Relaxed structures: BaSrHfNbO6

In BaSrHfNbO6, every Hf atom was replaced by Ti or Zr. Each began in the structure of BaSrHfNbO6, and the atoms and the lattice relaxed within its symmetry.

BaSrTiNbO6 (F-43m), relaxed in r2SCAN (VASP):
{"group": "F-43m", "cell": {"a": 8.031}, "sites": [["Ba", "4c", 0.25, 0.25, 0.25], ["Nb", "4b", 0, 0, 0.5], ["O", "24f", 0, 0, 0.249], ["Sr", "4d", 0.25, 0.25, 0.75], ["Ti", "4a", 0, 0, 0]]}

BaSrTiNbO6 (F-43m), held on the lattice of BaSrHfNbO6, relaxed in r2SCAN (VASP):
{"group": "F-43m", "cell": {"a": 8.205}, "sites": [["Ba", "4d", 0.25, 0.25, 0.75], ["Nb", "4b", 0, 0, 0.5], ["O", "24f", 0, 0, 0.2501], ["Sr", "4c", 0.25, 0.25, 0.25], ["Ti", "4a", 0, 0, 0]]}

BaSrTiNbO6 (F-43m), held on the lattice of BaSrHfNbO6, relaxed in PBEsol (VASP):
{"group": "F-43m", "cell": {"a": 8.165}, "sites": [["Ba", "4d", 0.25, 0.25, 0.75], ["Nb", "4b", 0, 0, 0.5], ["O", "24f", 0, 0, 0.2498], ["Sr", "4c", 0.25, 0.25, 0.25], ["Ti", "4a", 0, 0, 0]]}
